Relaxed structures: NiSb

Hydrostatic pressure was applied to NiSb. The atoms and the lattice relaxed at each pressure.

NiSb (P63/mmc), relaxed in WC (Quantum ESPRESSO):
{"group": "P6_3/mmc", "cell": {"a": 3.927, "c": 5.079}, "sites": [["Ni", "2a", 0, 0, 0], ["Sb", "2c", "1/3", "2/3", 0.25]]}

NiSb (P63/mmc), at 5 GPa, relaxed in PBEsol (our DFT code):
{"group": "P6_3/mmc", "cell": {"a": 3.87, "c": 5.01}, "sites": [["Ni", "2a", 0, 0, 0], ["Sb", "2c", "1/3", "2/3", 0.25]]}

NiSb (P63/mmc), at 5 GPa, relaxed in WC (Quantum ESPRESSO):
{"group": "P6_3/mmc", "cell": {"a": 3.882, "c": 5.018}, "sites": [["Ni", "2a", 0, 0, 0], ["Sb", "2c", "1/3", "2/3", 0.25]]}

NiSb (P63/mmc), at 5 GPa, relaxed in LDA (SIESTA):
{"group": "P6_3/mmc", "cell": {"a": 3.853, "c": 4.99}, "sites": [["Ni", "2a", 0, 0, 0], ["Sb", "2c", "1/3", "2/3", 0.25]]}

NiSb (P63/mmc), at 10 GPa, relaxed in PBEsol (our DFT code):
{"group": "P6_3/mmc", "cell": {"a": 3.832, "c": 4.956}, "sites": [["Ni", "2a", 0, 0, 0], ["Sb", "2c", "1/3", "2/3", 0.25]]}

NiSb (P63/mmc), at 10 GPa, relaxed in WC (Quantum ESPRESSO):
{"group": "P6_3/mmc", "cell": {"a": 3.843, "c": 4.966}, "sites": [["Ni", "2a", 0, 0, 0], ["Sb", "2c", "1/3", "2/3", 0.25]]}

NiSb (P63/mmc), at 10 GPa, relaxed in LDA (SIESTA):
{"group": "P6_3/mmc", "cell": {"a": 3.817, "c": 4.941}, "sites": [["Ni", "2a", 0, 0, 0], ["Sb", "2c", "1/3", "2/3", 0.25]]}

NiSb (P63/mmc), at 15 GPa, relaxed in PBEsol (our DFT code):
{"group": "P6_3/mmc", "cell": {"a": 3.799, "c": 4.911}, "sites": [["Ni", "2a", 0, 0, 0], ["Sb", "2c", "1/3", "2/3", 0.25]]}

NiSb (P63/mmc), at 15 GPa, relaxed in WC (Quantum ESPRESSO):
{"group": "P6_3/mmc", "cell": {"a": 3.81, "c": 4.921}, "sites": [["Ni", "2a", 0, 0, 0], ["Sb", "2c", "1/3", "2/3", 0.25]]}

NiSb (P63/mmc), at 15 GPa, relaxed in LDA (SIESTA):
{"group": "P6_3/mmc", "cell": {"a": 3.786, "c": 4.899}, "sites": [["Ni", "2a", 0, 0, 0], ["Sb", "2c", "1/3", "2/3", 0.25]]}

NiSb (P63/mmc), at 20 GPa, relaxed in PBEsol (our DFT code):
{"group": "P6_3/mmc", "cell": {"a": 3.769, "c": 4.871}, "sites": [["Ni", "2a", 0, 0, 0], ["Sb", "2c", "1/3", "2/3", 0.25]]}

NiSb (P63/mmc), at 20 GPa, relaxed in WC (Quantum ESPRESSO):
{"group": "P6_3/mmc", "cell": {"a": 3.78, "c": 4.88}, "sites": [["Ni", "2a", 0, 0, 0], ["Sb", "2c", "1/3", "2/3", 0.25]]}

NiSb (P63/mmc), at 20 GPa, relaxed in r2SCAN (our DFT code):
{"group": "P6_3/mmc", "cell": {"a": 3.782, "c": 4.904}, "sites": [["Ni", "2a", 0, 0, 0], ["Sb", "2c", "1/3", "2/3", 0.25]]}

NiSb (P63/mmc), at 20 GPa, relaxed in LDA (SIESTA):
{"group": "P6_3/mmc", "cell": {"a": 3.76, "c": 4.855}, "sites": [["Ni", "2a", 0, 0, 0], ["Sb", "2c", "1/3", "2/3", 0.25]]}
